ZrPtGe2 (Pmma)

ZrPtGe2 was modelled from TiPtSi2 (Pmc21; itself made from TiSi by substitution) by replacing Ti by Zr, then replacing Si by Ge.

Method
Structure relaxed by LDA in the program VASP. Relaxed separately: the machine-learned potential MACE-MPA-0.

Computing times, on virtual CPUs of a shared server
Method | k-points | One run
LDA (VASP) | 5×10×7 | 4.1 min on 1 CPU
MACE-MPA-0 | n/a | under 1 s on 1 CPU
One run is the wall time to compute the 8-atom cell from scratch, at fixed geometry with those k-points, plus any analysis of its bands, orbitals and charges, which differs between methods.

A machine-learned potential finds that this structure, once disturbed, distorts and gains at least 47 meV per atom. The density of states is a broadened average over interpolated bands, and can be 20% or more from the value at the Fermi level itself.

Properties
Property | Method and value
Formation energy (eV/atom) | LDA gives −0.644, MACE-MPA-0 gives −0.615
Volume per atom (Å³) | LDA gives 16.76, MACE-MPA-0 gives 17.73
Bulk modulus (GPa) | MACE-MPA-0 gives 124
Density of states within 0.4 eV of E_F (states/eV per atom) | LDA gives 0.50

It has no band gap in LDA, and the states at the Fermi level are mainly Zr d and Pt d.

Stability
At 0 K, MACE-MPA-0 finds no imaginary vibration in a supercell of 32 atoms.

Structure
Orthorhombic, Pmma (No. 51), with a = 7.512 Å, b = 3.710 Å, c = 4.811 Å
Ge 2e (1/4, 0, 0.575), 2f (1/4, 1/2, 0.131)
Zr 2a (0, 0, 0)
Pt 2d (0, 1/2, 1/2)